Relaxed structures: Sb4Se3Te3

In Sb4Se3Te3, one Sb atom in 12 (site 2 of 2) was replaced by Si, Sn or Pb. All runs used one cell of 30 atoms, in which the atoms and the lattice relaxed.

Sb4Se3Te3 (P-1), relaxed in rev-vdW-DF2 (VASP):
{"group": "P-1", "cell": {"a": 4.189, "b": 7.265, "c": 10.14, "alpha": 96.42, "beta": 101.8, "gamma": 90.11}, "sites": [["Sb", "2i", 0.0948, 0.6829, 0.1903], ["Sb", "2i", 0.3999, 0.7904, 0.799], ["Se", "1e", 0.5, 0.5, 0], ["Se", "2i", 0.1778, 0.3934, 0.3567], ["Te", "1a", 0, 0, 0], ["Te", "2i", 0.3183, 0.115, 0.6332]]}

Si substituting for Sb (site 2 of 2) in Sb4Se3Te3 (P-1), 1 in 12, relaxed in rev-vdW-DF2 (VASP):
30
Lattice="0.7795 4.142 -7.1255 -9.9738 -2.0947 -0.0581 -0.7579 8.317 7.1471" pbc="T T T"
Si -7.247 4.106 -5.684
Sb -1.347 4.132 -4.883
Se -6.02 2.267 -4.521
Se -9.548 4.119 -3.656
Se 0.386 2.074 -3.569
Se -3.221 4.164 -2.768
Se -3.2 8.299 -2.762
Sb -7.842 6.155 -2.356
Sb -7.886 2.073 -2.305
Sb -1.866 2.08 -1.484
Sb -1.698 6.178 -1.459
Te -6.228 4.124 -0.877
Te -6.185 8.262 -0.917
Te -6.315 -0.006 -0.739
Te -9.956 -2.04 -0.035
Te -9.917 1.997 -0.014
Te -9.931 6.219 -0.016
Te -3.768 2.086 0.843
Te -3.739 6.232 0.838
Te -3.745 10.381 0.849
Sb -8.134 4.088 1.427
Sb -8.095 8.357 1.422
Sb -2.179 4.172 2.304
Sb -2.169 8.304 2.286
Se -6.803 1.814 2.618
Se -6.693 6.244 2.759
Se -0.39 6.233 3.584
Se -4.054 8.338 4.392
Sb -8.552 6.24 4.835
Sb -2.548 6.288 5.697

Sn substituting for Sb (site 2 of 2) in Sb4Se3Te3 (P-1), 1 in 12, relaxed in rev-vdW-DF2 (VASP):
30
Lattice="0.8112 4.1564 -7.1731 -9.9627 -2.1036 -0.0133 -0.7936 8.3796 7.2141" pbc="T T T"
Sn -7.296 4.147 -5.657
Sb -1.346 4.175 -4.891
Se -5.906 1.994 -4.354
Se 0.387 6.258 -3.559
Se -3.231 4.176 -2.812
Se -3.229 8.369 -2.81
Sb -7.793 2.041 -2.28
Sb -7.8 6.252 -2.269
Sb -1.833 2.093 -1.492
Sb -1.797 6.271 -1.474
Te -6.188 -0.032 -0.874
Te -6.199 4.148 -0.84
Te -6.194 8.328 -0.81
Te -0.011 4.184 0
Te -0.006 8.354 0.018
Te -3.758 2.103 0.836
Te -3.756 6.279 0.866
Te -3.74 10.466 0.862
Sb -8.106 4.149 1.516
Sb -8.106 8.355 1.535
Sb -2.16 4.193 2.306
Sb -2.162 8.36 2.304
Se -6.705 2.13 2.849
Se -6.712 6.246 2.825
Se -0.399 6.274 3.601
Se -0.388 10.455 3.624
Se -4.034 8.385 4.394
Sb -8.59 6.279 4.928
Sb -2.615 6.297 5.712
Te -0.815 8.372 7.202

Pb substituting for Sb (site 2 of 2) in Sb4Se3Te3 (P-1), 1 in 12, relaxed in rev-vdW-DF2 (VASP):
30
Lattice="0.8008 4.1698 -7.1864 -9.9769 -2.11 -0.0301 -0.7814 8.3962 7.2218" pbc="T T T"
Pb -7.275 4.172 -5.65
Sb -1.375 4.198 -4.891
Se -5.88 1.883 -4.352
Se 0.398 2.085 -3.593
Se 0.316 6.272 -3.549
Se -3.25 4.183 -2.823
Se -3.227 8.403 -2.802
Sb -7.776 2.016 -2.303
Sb -7.798 6.296 -2.288
Sb -1.829 2.097 -1.495
Sb -1.816 6.296 -1.479
Te -6.17 -0.053 -0.955
Te -6.199 4.156 -0.874
Te -6.217 8.362 -0.82
Te -0.035 4.201 -0.024
Te -0.015 8.368 -0.005
Te -3.767 2.103 0.835
Te -3.77 6.293 0.868
Te -3.749 10.482 0.853
Sb -8.105 4.172 1.499
Sb -8.119 8.368 1.524
Sb -2.153 4.192 2.305
Sb -2.171 8.371 2.288
Se -6.745 6.257 2.791
Se -6.665 2.272 2.889
Se -0.393 6.277 3.592
Se -4.004 8.381 4.384
Sb -8.625 6.297 4.922
Sb -2.604 6.298 5.713
Te -0.816 8.387 7.204
